Relaxed structures from a DFT study of Cl on N's site in Si2CN4 (Aea2)

They can include metastable forms and reference structures, such as a clean host or a free molecule. Learned potentials proposed many of the starting structures, and made any amorphous part.

A periodic cell (C12ClN47Si24, charge +2), relaxed in r2SCAN:
84
Lattice="10.9346 0 0 5.4673 -6.963 -7.2743 5.4673 6.963 -7.2743" pbc="T T T"
C 16.385 0.032 -14.359
C 10.747 -0.405 -13.612
Cl 10.849 0.859 -12.691
N 19.317 -1.204 -11.994
N 13.776 -1.113 -11.934
C 19.029 -0.034 -11.911
C 13.773 0.093 -11.929
N 13.724 1.302 -11.886
N 18.813 1.148 -11.808
Si 15.851 -2.738 -9.756
Si 16.959 2.822 -9.757
Si 7.706 -4.174 -9.733
Si 13.174 -4.124 -9.736
Si 10.44 -2.821 -9.743
Si 11.488 2.825 -9.725
Si 8.739 4.123 -9.731
Si 14.212 4.197 -9.707
C 10.943 0.002 -9.492
C 16.411 0.023 -9.454
N 11.127 1.194 -9.51
N 16.549 1.211 -9.512
N 10.749 -1.187 -9.449
N 16.275 -1.173 -9.32
N 11.659 -3.778 -8.988
N 17.111 -3.709 -8.988
N 8.933 -3.213 -8.99
N 14.372 -3.135 -8.978
N 7.53 3.152 -8.982
N 12.998 3.192 -8.989
N 10.264 3.793 -8.994
N 15.727 3.755 -8.992
Si 11.488 -4.142 -7.312
Si 6.151 -3.547 -7.346
Si 8.846 -2.77 -7.337
Si 14.17 -2.804 -7.305
Si 7.727 2.812 -7.31
Si 13.103 2.798 -7.316
Si 15.848 3.894 -7.325
Si 10.418 4.179 -7.32
N 8.29 -1.2 -7.126
C 8.232 0.009 -7.103
C 13.622 -0.019 -7.056
N 13.438 1.168 -7.082
N 10.803 5.797 -7.071
N 11.021 -5.73 -7.032
N 13.802 -1.21 -6.965
N 8.147 1.205 -7.023
N 16.206 5.633 -7.039
N 13.024 -3.848 -6.563
N 10.322 -3.099 -6.558
N 6.19 3.108 -6.553
N 11.617 3.2 -6.555
N 8.894 3.841 -6.57
N 7.586 -3.72 -6.545
N 15.729 -3.115 -6.533
N 14.362 3.703 -6.546
Si 13.128 -4.165 -4.875
Si 10.456 -2.726 -4.877
Si 6.036 2.812 -4.858
Si 11.45 2.872 -4.877
Si 14.203 4.111 -4.878
Si 8.731 4.215 -4.899
Si 7.761 -4.063 -4.844
Si 4.947 -2.791 -4.823
N 5.341 -1.192 -4.565
N 10.869 -1.118 -4.63
C 5.504 0.005 -4.588
C 10.933 0.085 -4.62
N 5.671 1.195 -4.555
N 10.993 1.288 -4.544
N 10.263 3.911 -4.151
N 6.19 -3.801 -4.149
N 11.636 -3.738 -4.136
N 3.449 -3.232 -4.129
N 8.915 -3.027 -4.128
N 7.543 3.219 -4.133
N 12.985 3.167 -4.12
N 4.806 3.802 -4.15
N 2.879 -1.214 -2.239
C 2.685 -0.027 -2.226
C 8.267 0.029 -2.163
N 8.106 1.22 -2.217
N 2.467 1.159 -2.143
N 8.445 -1.159 -2.029

A periodic cell (C12ClN47Si24, charge +1, atomic moments summing to 0.7 μB), relaxed in r2SCAN:
84
Lattice="10.9346 0 0 5.4673 -6.963 -7.2743 5.4673 6.963 -7.2743" pbc="T T T"
C 16.384 -0.005 -14.352
C 11.277 -0.704 -13.13
N 19.305 -1.213 -11.917
C 13.752 0.024 -11.884
C 19.122 -0.021 -11.908
N 13.648 1.226 -11.86
N 13.893 -1.171 -11.83
N 18.922 1.168 -11.832
Si 10.422 -2.827 -9.755
Si 15.834 -2.746 -9.771
Si 7.667 -4.1 -9.749
Si 13.142 -4.139 -9.738
Si 11.456 2.808 -9.732
Si 16.961 2.862 -9.738
Si 8.734 4.177 -9.735
Si 14.2 4.151 -9.711
N 10.746 -1.192 -9.516
N 16.032 -1.092 -9.496
C 10.927 -0.001 -9.506
C 16.356 0.067 -9.498
N 11.1 1.19 -9.421
N 16.671 1.225 -9.426
N 11.645 -3.759 -8.975
N 17.158 -3.519 -8.995
N 8.928 -3.217 -8.986
N 14.372 -3.197 -8.979
N 7.511 3.233 -8.969
N 12.968 3.191 -8.986
N 10.237 3.79 -8.991
N 15.717 3.765 -8.956
Cl 16.101 -5.791 -7.584
Si 11.473 -4.155 -7.304
Si 5.977 -3.965 -7.348
Si 8.742 -2.855 -7.31
Si 14.175 -2.814 -7.299
Si 7.704 2.756 -7.318
Si 13.091 2.797 -7.313
Si 15.879 3.928 -7.257
Si 10.381 4.147 -7.31
N 8.244 1.167 -7.164
N 11.076 -5.774 -7.07
N 13.693 -1.223 -7.059
C 8.283 -0.037 -7.129
C 13.58 -0.025 -7.096
N 13.453 1.171 -7.078
N 8.332 -1.239 -7.047
N 10.753 5.766 -7.029
N 7.499 -3.823 -6.564
N 13 -3.835 -6.556
N 6.149 2.91 -6.568
N 11.591 3.175 -6.558
N 14.342 3.711 -6.553
N 8.85 3.807 -6.564
N 5.469 5.455 -6.648
N 10.249 -3.193 -6.549
N 15.715 -3.047 -6.544
Si 7.672 -4.157 -4.873
Si 13.138 -4.164 -4.874
Si 4.94 -2.818 -4.851
Si 10.391 -2.802 -4.88
Si 6.016 2.735 -4.853
Si 11.455 2.826 -4.881
Si 14.207 4.119 -4.889
Si 8.724 4.166 -4.891
N 10.753 -1.176 -4.616
C 10.913 0.018 -4.629
N 11.069 1.212 -4.575
N 5.37 -1.239 -4.463
C 5.52 -0.045 -4.483
N 5.679 1.147 -4.414
N 6.139 -3.844 -4.145
N 11.623 -3.756 -4.134
N 3.415 -3.182 -4.13
N 8.869 -3.142 -4.124
N 7.519 3.19 -4.138
N 12.979 3.171 -4.148
N 4.783 3.728 -4.145
N 10.242 3.807 -4.149
N 2.913 -1.147 -2.211
C 2.666 0.034 -2.219
C 8.224 0.003 -2.201
N 2.418 1.215 -2.172
N 8.004 1.185 -2.233
N 8.45 -1.178 -2.1

A periodic cell (C12ClN47Si24, charge +1, atomic moments summing to 0.7 μB), relaxed in r2SCAN:
84
Lattice="10.9346 0 0 5.4673 -6.963 -7.2743 5.4673 6.963 -7.2743" pbc="T T T"
C 16.379 -0.005 -14.317
C 11.362 -0.378 -13.792
N 13.762 -1.21 -11.902
N 19.318 -1.178 -11.883
C 13.672 -0.01 -11.896
C 19.132 0.014 -11.891
N 13.571 1.192 -11.837
N 18.952 1.206 -11.845
Si 15.822 -2.719 -9.756
Si 7.655 -4.113 -9.729
Si 13.142 -4.14 -9.708
Si 10.416 -2.831 -9.723
Si 11.45 2.801 -9.702
Si 16.943 2.864 -9.726
Si 8.728 4.182 -9.704
Si 14.178 4.16 -9.71
N 16.054 -1.081 -9.517
C 10.921 -0.01 -9.453
C 16.324 0.089 -9.495
N 10.737 -1.201 -9.444
N 11.099 1.181 -9.398
N 16.576 1.26 -9.403
N 11.632 -3.783 -8.958
N 17.119 -3.56 -8.979
N 8.913 -3.226 -8.968
N 14.355 -3.163 -8.957
N 7.506 3.219 -8.958
N 12.971 3.178 -8.968
N 10.239 3.793 -8.968
N 15.708 3.809 -8.954
Cl 15.992 -5.796 -7.538
Si 11.48 -4.16 -7.285
Si 6.006 -3.835 -7.325
Si 8.753 -2.858 -7.299
Si 14.156 -2.765 -7.29
Si 7.691 2.747 -7.312
Si 13.1 2.828 -7.291
Si 15.865 3.924 -7.266
Si 10.375 4.147 -7.29
C 8.221 -0.062 -7.115
N 8.165 1.14 -7.148
N 11.12 -5.781 -7.025
N 8.271 -1.266 -7.03
N 13.694 -1.175 -7.032
C 13.608 0.027 -7.049
N 13.518 1.226 -7.001
N 10.699 5.773 -6.997
N 5.485 5.528 -6.834
N 7.504 -3.841 -6.545
N 12.998 -3.792 -6.537
N 10.251 -3.195 -6.537
N 15.703 -3.026 -6.516
N 6.148 2.973 -6.538
N 11.6 3.191 -6.541
N 8.86 3.756 -6.549
N 14.341 3.778 -6.537
Si 13.128 -4.128 -4.856
Si 10.383 -2.796 -4.869
Si 11.448 2.835 -4.866
Si 8.708 4.136 -4.885
Si 14.201 4.155 -4.859
Si 7.664 -4.171 -4.843
Si 4.933 -2.8 -4.809
Si 6.002 2.76 -4.826
N 10.722 -1.165 -4.631
C 10.892 0.028 -4.636
N 11.054 1.222 -4.579
N 5.383 -1.221 -4.46
C 5.489 -0.023 -4.49
N 5.599 1.175 -4.439
N 6.128 -3.846 -4.122
N 11.616 -3.743 -4.118
N 3.406 -3.154 -4.106
N 8.867 -3.161 -4.115
N 7.519 3.157 -4.114
N 12.975 3.187 -4.128
N 4.792 3.786 -4.134
N 10.232 3.825 -4.133
N 2.924 -1.142 -2.173
C 2.65 0.031 -2.188
C 8.183 0.006 -2.201
N 8.062 1.205 -2.174
N 8.329 -1.188 -2.142
N 2.35 1.201 -2.135

A periodic cell (C12ClN47Si24), relaxed in r2SCAN:
84
Lattice="10.9346 0 0 5.4673 -6.963 -7.2743 5.4673 6.963 -7.2743" pbc="T T T"
C 16.402 -0.006 -14.341
C 11.236 -0.702 -13.03
N 19.291 -1.225 -11.854
N 13.934 -1.142 -11.902
C 13.757 0.047 -11.893
C 19.116 -0.031 -11.883
N 13.615 1.243 -11.819
N 18.924 1.159 -11.846
Si 15.847 -2.711 -9.754
Si 7.663 -4.094 -9.721
Si 13.162 -4.118 -9.726
Si 10.43 -2.833 -9.734
Si 11.466 2.812 -9.721
Si 16.953 2.872 -9.707
Si 8.741 4.187 -9.716
Si 14.196 4.179 -9.696
N 10.766 -1.195 -9.512
N 15.995 -1.052 -9.534
C 10.935 -0.002 -9.511
C 16.319 0.103 -9.481
N 11.096 1.192 -9.434
N 16.619 1.263 -9.362
N 11.655 -3.766 -8.961
N 17.163 -3.492 -8.985
N 8.935 -3.208 -8.968
N 14.377 -3.17 -8.96
N 7.524 3.233 -8.957
N 12.985 3.178 -8.971
N 10.256 3.8 -8.975
N 15.732 3.838 -8.944
Cl 16.043 -5.759 -7.53
Si 5.971 -3.928 -7.352
Si 11.48 -4.153 -7.294
Si 8.747 -2.846 -7.297
Si 14.17 -2.797 -7.288
Si 7.714 2.769 -7.311
Si 13.116 2.803 -7.297
Si 10.402 4.146 -7.297
Si 15.886 3.973 -7.246
N 11.071 -5.772 -7.06
N 13.641 -1.215 -7.056
C 8.276 -0.03 -7.114
C 13.585 -0.012 -7.075
N 8.241 1.174 -7.148
N 8.318 -1.234 -7.027
N 13.518 1.19 -7.031
N 10.796 5.761 -7.015
N 7.496 -3.808 -6.555
N 6.164 2.958 -6.56
N 8.879 3.795 -6.551
N 5.462 5.488 -6.595
N 13.001 -3.826 -6.535
N 10.256 -3.189 -6.536
N 15.719 -2.999 -6.53
N 11.608 3.164 -6.548
N 14.349 3.741 -6.54
Si 13.134 -4.169 -4.853
Si 7.673 -4.136 -4.862
Si 10.4 -2.804 -4.864
Si 11.46 2.822 -4.866
Si 14.208 4.116 -4.865
Si 8.747 4.184 -4.885
Si 4.926 -2.796 -4.833
Si 6.036 2.766 -4.848
N 10.799 -1.184 -4.619
C 10.924 0.014 -4.629
N 11.047 1.212 -4.581
C 5.509 -0.023 -4.493
N 5.756 1.154 -4.474
N 5.269 -1.2 -4.432
N 6.146 -3.8 -4.129
N 11.617 -3.773 -4.113
N 3.413 -3.191 -4.109
N 8.875 -3.122 -4.111
N 7.528 3.236 -4.122
N 12.988 3.151 -4.133
N 4.787 3.723 -4.126
N 10.26 3.821 -4.134
N 8.015 1.204 -2.273
N 2.933 -1.135 -2.209
C 2.672 0.043 -2.196
C 8.187 0.017 -2.215
N 8.351 -1.174 -2.099
N 2.399 1.218 -2.13

A periodic cell (C24ClN95Si48, charge +2), relaxed in r2SCAN:
168
Lattice="0 -13.9259 0 0 0 -14.5487 10.9346 -6.963 -7.2743" pbc="T T T"
N 10.703 -8.302 -21.588
N 10.218 -17.086 -21.035
C 10.725 -7.387 -20.874
Cl 10.834 -20.063 -19.93
Si 7.616 -18.118 -19.374
Si 8.713 -9.848 -19.402
Si 10.376 -16.733 -19.327
N 8.359 -8.196 -19.271
C 8.073 -7.027 -19.171
N 10.752 -15.121 -19.094
N 7.869 -5.845 -19.062
N 10.246 -10.144 -18.669
N 8.885 -17.196 -18.636
N 7.503 -10.782 -18.639
Si 8.709 -16.782 -16.961
Si 7.672 -11.137 -16.96
Si 4.964 -9.771 -16.983
Si 10.399 -9.785 -16.98
Si 5.968 -4.14 -16.96
N 8.331 -15.152 -16.772
C 8.183 -13.956 -16.753
N 10.741 -8.145 -16.756
N 8.035 -12.76 -16.685
N 5.32 -8.154 -16.674
C 5.438 -6.953 -16.719
N 5.548 -5.754 -16.699
N 7.495 -17.745 -16.216
N 10.24 -17.109 -16.229
N 6.161 -10.75 -16.221
N 8.893 -10.156 -16.235
N 3.448 -10.147 -16.224
N 4.771 -3.144 -16.22
Si 0.658 -10.506 -14.584
Si 8.74 -9.782 -14.556
Si 3.366 -9.715 -14.572
Si 2.249 -4.12 -14.557
Si 7.651 -18.081 -14.535
Si 4.937 -16.7 -14.549
Si 10.392 -16.731 -14.549
Si 6.02 -11.091 -14.541
N 5.308 -15.082 -14.274
N 10.759 -15.107 -14.3
C 5.456 -13.887 -14.295
C 10.929 -13.913 -14.326
N 8.346 -8.16 -14.313
N 2.854 -8.13 -14.343
C 8.175 -6.968 -14.3
C 2.778 -6.924 -14.344
N 2.677 -5.728 -14.286
N 5.588 -12.691 -14.249
N 8.001 -5.776 -14.229
N 6.139 -17.682 -13.797
N 8.875 -17.103 -13.808
N 7.535 -10.76 -13.799
N 2.091 -10.646 -13.775
N 4.827 -10.081 -13.787
N 10.258 -10.122 -13.811
N 0.71 -3.845 -13.793
N 3.41 -3.108 -13.796
Si 8.715 -16.74 -12.139
Si 7.67 -11.109 -12.121
Si 2.269 -11.018 -12.079
Si 10.407 -9.771 -12.135
Si 4.977 -9.707 -12.108
Si 0.558 -4.149 -12.095
Si 5.977 -4.093 -12.12
Si 3.275 -2.751 -12.118
N 8.362 -15.117 -11.853
N 2.877 -15.035 -11.88
C 8.19 -13.924 -11.869
C 2.836 -13.831 -11.903
N 2.746 -12.625 -11.9
N 5.397 -8.1 -11.855
C 5.471 -6.896 -11.868
N 8.02 -12.731 -11.815
N 10.787 -8.153 -11.837
C 0.011 -6.966 -11.843
N 0.212 -5.78 -11.823
N 5.541 -5.694 -11.819
N 7.506 -17.71 -11.377
N 10.237 -17.099 -11.386
N 0.7 -10.759 -11.381
N 6.153 -10.723 -11.376
N 8.89 -10.134 -11.384
N 3.438 -10.009 -11.359
N 2.056 -3.719 -11.374
N 4.786 -3.091 -11.37
Si 7.644 -18.104 -9.712
Si 4.951 -16.702 -9.684
Si 10.333 -16.718 -9.735
Si 0.548 -11.095 -9.674
Si 5.976 -11.084 -9.705
Si 8.727 -9.805 -9.712
Si 3.276 -9.704 -9.664
Si 2.222 -4.089 -9.695
C 0.006 -13.922 -9.475
N 0.203 -12.731 -9.463
N 2.615 -5.708 -9.462
N 5.372 -15.097 -9.383
C 5.47 -13.896 -9.439
N 5.568 -12.695 -9.429
N 8.463 -8.173 -9.367
C 8.223 -6.992 -9.445
C 2.756 -6.902 -9.431
N 8.007 -5.806 -9.443
N 10.677 -15.123 -9.341
N 2.896 -8.098 -9.343
N 7.499 -10.751 -8.956
N 2.057 -10.706 -8.951
N 10.237 -10.254 -8.974
N 0.696 -3.763 -8.96
N 6.146 -17.716 -8.949
N 8.871 -17.151 -8.939
N 4.789 -10.092 -8.94
N 3.427 -3.113 -8.949
Si 8.663 -16.778 -7.277
Si 7.609 -11.162 -7.296
Si 2.203 -11.082 -7.27
Si 10.357 -10.059 -7.313
Si 4.933 -9.77 -7.257
Si 5.971 -4.161 -7.277
Si 0.539 -4.134 -7.284
Si 3.272 -2.782 -7.267
C 8.138 -13.981 -7.05
N 7.973 -12.791 -7.073
N 8.311 -15.172 -6.964
N 2.903 -15.091 -6.967
C 2.741 -13.898 -7.023
N 2.576 -12.704 -7.018
C 5.45 -6.969 -7.013
N 0.164 -5.757 -7.022
N 5.56 -5.769 -7.016
N 5.349 -8.168 -6.941
N 7.512 -17.792 -6.514
N 6.133 -10.771 -6.52
N 0.682 -10.732 -6.526
N 8.877 -10.261 -6.525
N 3.414 -10.114 -6.517
N 2.057 -3.772 -6.543
N 4.79 -3.159 -6.523
Si 0.53 -11.109 -4.856
Si 2.214 -4.136 -4.872
Si 4.927 -16.729 -4.847
Si 5.98 -11.117 -4.841
Si 3.26 -9.759 -4.842
N 5.308 -15.114 -4.569
C 0.002 -13.921 -4.596
C 5.446 -13.919 -4.591
N 0.154 -12.724 -4.559
C 2.735 -6.951 -4.604
N 2.603 -5.754 -4.599
N 5.583 -12.723 -4.545
N 2.864 -8.15 -4.539
N 6.13 -17.701 -4.085
N 2.047 -10.749 -4.093
N 4.784 -10.117 -4.105
N 0.693 -3.788 -4.125
N 3.411 -3.156 -4.105
Si 0.572 -4.178 -2.47
Si 2.228 -11.104 -2.429
Si 3.265 -2.793 -2.435
N 2.877 -15.096 -2.165
C 2.68 -13.911 -2.155
C 0.005 -6.984 -2.176
N 0.277 -5.815 -2.201
N 2.457 -12.726 -2.06
N 0.693 -10.656 -1.676
N 2.049 -3.761 -1.676

A periodic cell (C24ClN95Si48), relaxed in r2SCAN:
168
Lattice="0 -13.9259 0 0 0 -14.5487 10.9346 -6.963 -7.2743" pbc="T T T"
N 10.257 -16.813 -21.066
Si 7.654 -18.048 -19.385
Si 10.383 -16.684 -19.353
Si 8.763 -9.746 -19.393
N 8.425 -8.118 -19.132
C 8.196 -6.934 -19.138
N 7.964 -5.755 -19.083
N 10.759 -15.115 -18.876
C 10.93 -13.926 -18.932
N 7.524 -10.706 -18.657
N 10.277 -10.129 -18.66
N 6.147 -17.673 -18.634
N 8.871 -17.093 -18.633
Si 8.711 -16.738 -16.956
Si 7.676 -11.095 -16.984
Si 4.927 -9.786 -16.962
Si 10.419 -9.778 -16.974
Si 5.984 -4.141 -16.967
N 8.315 -15.119 -16.68
C 8.181 -13.922 -16.738
N 8.042 -12.724 -16.737
N 5.273 -8.157 -16.679
N 10.784 -8.155 -16.699
C 5.444 -6.963 -16.732
C 10.93 -6.959 -16.729
N 5.611 -5.77 -16.725
N 7.499 -17.718 -16.215
N 10.23 -17.097 -16.217
N 6.161 -10.746 -16.225
N 3.417 -10.175 -16.215
N 8.901 -10.143 -16.229
N 4.766 -3.185 -16.203
Si 6.004 -11.125 -14.551
Si 8.735 -9.786 -14.551
Si 7.655 -18.078 -14.541
Si 4.916 -16.757 -14.526
Si 10.387 -16.74 -14.543
Si 0.445 -10.941 -14.532
Si 3.245 -9.843 -14.538
Si 2.237 -4.226 -14.538
N 2.758 -5.82 -14.354
N 10.758 -15.115 -14.275
C 1.311 -14.751 -14.273
C 5.467 -13.946 -14.305
C 10.93 -13.923 -14.306
N 5.665 -12.757 -14.302
N 8.363 -8.162 -14.284
C 2.791 -7.025 -14.33
C 8.202 -6.968 -14.31
N 8.042 -5.774 -14.275
N 0.351 -1.511 -14.332
N 5.285 -15.136 -14.249
N 2.835 -8.228 -14.249
N 6.141 -17.727 -13.786
N 8.871 -17.102 -13.798
N 1.999 -10.807 -13.803
N 7.514 -10.748 -13.796
N 4.759 -10.194 -13.793
N 10.249 -10.143 -13.797
N 0.677 -4.056 -13.787
N 3.397 -3.194 -13.775
Si 8.718 -16.746 -12.124
Si 2.164 -11.143 -12.117
Si 7.667 -11.105 -12.117
Si 4.917 -9.806 -12.124
Si 10.403 -9.779 -12.123
Si 0.547 -4.202 -12.076
Si 6 -4.162 -12.107
Si 3.272 -2.824 -12.099
N 8.352 -15.119 -11.855
C 8.2 -13.924 -11.881
N 5.283 -8.175 -11.882
N 10.783 -8.158 -11.858
C 5.462 -6.983 -11.892
C 2.741 -13.945 -11.827
N 2.535 -12.758 -11.819
N 8.052 -12.728 -11.846
N 5.643 -5.792 -11.846
N 2.955 -15.129 -11.748
N 0.167 -5.773 -11.616
N 7.512 -17.712 -11.361
N 10.233 -17.109 -11.377
N 0.651 -10.754 -11.382
N 6.148 -10.755 -11.37
N 3.397 -10.168 -11.384
N 8.886 -10.13 -11.37
N 2.058 -3.796 -11.359
N 4.784 -3.201 -11.358
Si 7.669 -18.064 -9.682
Si 4.944 -16.738 -9.691
Si 10.38 -16.736 -9.709
Si 0.507 -11.103 -9.699
Si 5.994 -11.094 -9.69
Si 3.247 -9.785 -9.712
Si 8.75 -9.771 -9.691
Si 2.217 -4.144 -9.68
N 10.739 -15.116 -9.456
C 5.486 -13.917 -9.451
N 2.881 -8.157 -9.457
C 2.742 -6.959 -9.457
N 5.321 -15.11 -9.442
N 0.14 -12.726 -9.42
N 5.658 -12.723 -9.398
N 8.485 -8.133 -9.395
C 8.251 -6.95 -9.448
N 2.608 -5.762 -9.396
N 8.02 -5.769 -9.442
N 2.025 -10.739 -8.953
N 4.759 -10.14 -8.951
N 6.162 -17.695 -8.93
N 8.882 -17.089 -8.93
N 7.501 -10.694 -8.944
N 10.244 -10.219 -8.947
N 0.695 -3.785 -8.944
N 3.427 -3.161 -8.943
Si 8.697 -16.648 -7.268
Si 2.191 -11.096 -7.276
Si 7.67 -11.039 -7.27
Si 10.464 -9.978 -7.272
Si 4.918 -9.754 -7.28
Si 0.539 -4.143 -7.27
Si 6.011 -4.119 -7.255
Si 3.269 -2.801 -7.27
N 8.172 -15.055 -7.087
C 8.134 -13.851 -7.064
N 2.879 -15.108 -7.001
C 2.725 -13.913 -7.035
N 2.57 -12.718 -7.009
N 8.086 -12.648 -6.984
N 5.266 -8.122 -7.03
C 5.457 -6.932 -7.033
N 0.167 -5.767 -7.002
N 5.648 -5.744 -6.976
Cl 10.4 -19.661 -6.944
N 7.528 -17.673 -6.508
N 0.675 -10.742 -6.524
N 6.161 -10.686 -6.52
N 3.412 -10.133 -6.522
N 8.921 -10.082 -6.531
N 2.055 -3.777 -6.525
N 4.784 -3.152 -6.517
Si 6.007 -11.075 -4.851
Si 2.211 -4.143 -4.854
Si 4.928 -16.718 -4.84
Si 0.524 -11.106 -4.849
Si 3.258 -9.781 -4.842
N 5.281 -15.088 -4.582
C 5.467 -13.898 -4.622
N 0.15 -12.73 -4.584
N 5.654 -12.706 -4.61
N 2.879 -8.159 -4.569
C 2.728 -6.964 -4.611
N 2.576 -5.769 -4.593
C -0.001 0.001 -4.613
N 2.035 -10.745 -4.093
N 4.776 -10.132 -4.093
N 0.694 -3.783 -4.106
N 3.423 -3.185 -4.092
Si 2.178 -11.112 -2.416
Si 0.556 -4.163 -2.439
Si 3.26 -2.82 -2.416
N 2.909 -15.114 -2.224
C 2.707 -13.928 -2.213
N 2.506 -12.741 -2.16
C 0.013 -6.97 -2.214
N 0.225 -5.788 -2.184
N 0.675 -10.7 -1.664
N 2.046 -3.788 -1.652

A periodic cell (C24ClN95Si48, charge +1, atomic moments summing to 0.7 μB), relaxed in r2SCAN:
168
Lattice="0 -13.9259 0 0 0 -14.5487 10.9346 -6.963 -7.2743" pbc="T T T"
Cl 10.523 -19.644 -21.232
N 10.224 -16.907 -21.057
Si 7.646 -18.047 -19.38
Si 8.744 -9.761 -19.396
Si 10.372 -16.679 -19.335
N 8.386 -8.127 -19.183
C 8.186 -6.939 -19.163
N 8.009 -5.749 -19.105
N 10.744 -15.084 -18.994
C 10.912 -13.893 -19.025
N 7.519 -10.717 -18.654
N 10.266 -10.097 -18.657
N 8.863 -17.084 -18.63
Si 7.676 -11.098 -16.979
Si 4.936 -9.785 -16.972
Si 10.41 -9.761 -16.966
Si 5.985 -4.148 -16.968
Si 8.702 -16.735 -16.946
C 10.925 -20.87 -16.734
N 8.305 -15.119 -16.673
C 8.179 -13.921 -16.73
N 8.051 -12.723 -16.731
N 5.277 -8.161 -16.676
N 10.774 -8.139 -16.69
C 5.449 -6.968 -16.732
N 5.617 -5.776 -16.727
N 7.498 -17.726 -16.214
N 10.228 -17.085 -16.218
N 6.159 -10.748 -16.228
N 3.422 -10.167 -16.219
N 8.893 -10.132 -16.228
N 4.77 -3.187 -16.212
Si 6.012 -11.122 -14.554
Si 3.297 -9.79 -14.552
Si 2.24 -4.181 -14.551
Si 7.655 -18.084 -14.538
Si 4.929 -16.749 -14.539
Si 10.384 -16.737 -14.538
C 0.678 -14.325 -14.496
Si 0.536 -10.821 -14.541
Si 8.734 -9.785 -14.547
N 0.087 -1.415 -14.459
N 5.303 -15.129 -14.264
N 10.755 -15.116 -14.26
C 5.471 -13.937 -14.31
C 10.929 -13.924 -14.305
N 5.635 -12.743 -14.294
N 2.876 -8.184 -14.276
N 8.348 -8.167 -14.267
C 2.791 -6.983 -14.328
C 8.192 -6.973 -14.298
N 2.704 -5.783 -14.321
N 8.035 -5.778 -14.266
N 6.138 -17.727 -13.791
N 8.868 -17.104 -13.795
N 7.522 -10.766 -13.802
N 2.039 -10.731 -13.79
N 4.787 -10.162 -13.796
N 10.251 -10.14 -13.803
N 0.699 -3.933 -13.781
N 3.405 -3.168 -13.789
Si 8.711 -16.754 -12.121
Si 2.184 -11.091 -12.101
Si 7.666 -11.119 -12.123
Si 4.935 -9.788 -12.122
Si 10.407 -9.79 -12.129
Si 0.543 -4.151 -12.077
Si 5.986 -4.153 -12.114
Si 3.271 -2.806 -12.114
N 2.888 -15.106 -11.852
C 2.71 -13.915 -11.889
C 8.196 -13.935 -11.867
N 2.513 -12.725 -11.88
N 5.303 -8.163 -11.866
C 5.453 -6.967 -11.879
N 8.355 -15.13 -11.831
N 8.041 -12.74 -11.836
N 10.798 -8.174 -11.839
N 5.601 -5.772 -11.831
N 0.141 -5.74 -11.708
N 7.503 -17.728 -11.365
N 10.23 -17.125 -11.379
N 6.148 -10.755 -11.374
N 0.663 -10.718 -11.375
N 3.414 -10.141 -11.373
N 8.885 -10.142 -11.383
N 2.059 -3.774 -11.365
N 4.783 -3.165 -11.368
Si 7.655 -18.092 -9.692
Si 10.364 -16.753 -9.72
Si 4.941 -16.729 -9.693
Si 0.511 -11.086 -9.691
Si 5.983 -11.093 -9.696
Si 3.25 -9.765 -9.698
Si 8.741 -9.798 -9.708
Si 2.215 -4.129 -9.686
C 2.74 -6.944 -9.458
N 10.745 -15.151 -9.406
N 5.322 -15.106 -9.437
C 5.478 -13.911 -9.448
N 0.141 -12.711 -9.449
N 5.638 -12.717 -9.396
N 8.51 -8.154 -9.389
N 2.878 -8.141 -9.447
C 8.255 -6.975 -9.444
N 8.023 -5.793 -9.426
N 2.604 -5.747 -9.411
N 2.029 -10.73 -8.95
N 10.232 -10.279 -8.966
N 0.691 -3.776 -8.953
N 6.151 -17.707 -8.938
N 8.874 -17.121 -8.935
N 7.49 -10.703 -8.949
N 4.76 -10.129 -8.949
N 3.425 -3.15 -8.945
Si 8.668 -16.678 -7.286
Si 2.189 -11.096 -7.274
Si 7.64 -11.065 -7.28
Si 10.414 -10.017 -7.303
Si 4.914 -9.758 -7.275
Si 0.536 -4.144 -7.278
Si 5.994 -4.131 -7.26
Si 3.266 -2.797 -7.27
N 8.215 -15.077 -7.079
C 8.137 -13.875 -7.072
N 2.884 -15.105 -6.991
C 2.727 -13.911 -7.032
N 2.572 -12.716 -7.012
N 8.06 -12.675 -7.006
N 5.271 -8.131 -7.016
C 5.453 -6.941 -7.023
N 0.169 -5.768 -7.014
N 5.641 -5.751 -6.968
N 7.518 -17.693 -6.51
N 0.671 -10.749 -6.524
N 6.145 -10.707 -6.52
N 3.406 -10.127 -6.521
N 8.902 -10.129 -6.531
N 2.053 -3.779 -6.535
N 4.782 -3.154 -6.52
Si 0.524 -11.121 -4.853
Si 2.216 -4.146 -4.865
Si 4.926 -16.721 -4.842
Si 5.999 -11.086 -4.848
Si 3.253 -9.778 -4.842
N 5.3 -15.099 -4.569
C 5.47 -13.907 -4.615
N 0.162 -12.745 -4.574
N 5.646 -12.715 -4.605
N 2.874 -8.159 -4.556
C 2.741 -6.962 -4.611
N 2.611 -5.764 -4.601
C 0.01 -0.015 -4.604
N 6.138 -17.691 -4.09
N 2.035 -10.753 -4.09
N 4.772 -10.135 -4.098
N 0.692 -3.809 -4.119
N 3.412 -3.165 -4.099
Si 0.566 -4.197 -2.458
Si 2.197 -11.118 -2.42
Si 3.265 -2.821 -2.422
N 2.908 -15.118 -2.158
C 2.716 -13.931 -2.179
C 0.036 -7.006 -2.197
N 0.275 -5.829 -2.189
N 2.505 -12.744 -2.124
N 0.671 -10.728 -1.666
N 2.043 -3.782 -1.667
